Relaxed structures: Pb3SSeTe

In Pb3SSeTe, one Te atom in 4 was replaced by P, Sb or Bi. All runs used one cell of 24 atoms, in which the atoms and the lattice relaxed.

P substituting for Te in Pb3SSeTe (P3m1), 1 in 4, relaxed in PBE (VASP):
{"group": "P3m1", "cell": {"a": 8.749, "c": 10.834}, "sites": [["P", "1a", 0, 0, 0.5074], ["Pb", "1a", 0, 0, 0.9907], ["Pb", "1b", "1/3", "2/3", 0.3179], ["Pb", "1c", "2/3", "1/3", 0.6924], ["Pb", "3d", 0.0073, 0.5037, 0.9867], ["Pb", "3d", 0.151, 0.3021, 0.6684], ["Pb", "3d", 0.3233, 0.1616, 0.3254], ["S", "1b", "1/3", "2/3", 0.8483], ["S", "3d", 0.3322, 0.1661, 0.8424], ["Se", "1c", "2/3", "1/3", 0.1719], ["Se", "3d", 0.1663, 0.3327, 0.16], ["Te", "3d", 0.5004, 0.0007, 0.5074]]}

Sb substituting for Te in Pb3SSeTe (P3m1), 1 in 4, relaxed in PBE (VASP):
{"group": "P3m1", "cell": {"a": 8.801, "c": 10.872}, "sites": [["Pb", "1a", 0, 0, 0.9922], ["Pb", "1b", "1/3", "2/3", 0.3177], ["Pb", "1c", "2/3", "1/3", 0.6904], ["Pb", "3d", 0.0005, 0.5002, 0.9919], ["Pb", "3d", 0.1633, 0.3265, 0.6849], ["Pb", "3d", 0.3273, 0.1637, 0.325], ["S", "1b", "1/3", "2/3", 0.8416], ["S", "3d", 0.3332, 0.1666, 0.8392], ["Sb", "1a", 0, 0, 0.5033], ["Se", "1c", "2/3", "1/3", 0.1544], ["Se", "3d", 0.1666, 0.3333, 0.1554], ["Te", "3d", 0.0002, 0.5001, 0.5037]]}

Bi substituting for Te in Pb3SSeTe (P3m1), 1 in 4, relaxed in PBE (VASP):
{"group": "P3m1", "cell": {"a": 8.818, "c": 10.901}, "sites": [["Bi", "1a", 0, 0, 0.5032], ["Pb", "1a", 0, 0, 0.9925], ["Pb", "1b", "1/3", "2/3", 0.3182], ["Pb", "1c", "2/3", "1/3", 0.6901], ["Pb", "3d", 0.0003, 0.5002, 0.992], ["Pb", "3d", 0.1652, 0.3303, 0.6878], ["Pb", "3d", 0.3312, 0.1656, 0.3226], ["S", "1b", "1/3", "2/3", 0.8423], ["S", "3d", 0.3339, 0.1669, 0.8395], ["Se", "1c", "2/3", "1/3", 0.153], ["Se", "3d", 0.1668, 0.3336, 0.1549], ["Te", "3d", 0.0003, 0.5001, 0.5035]]}
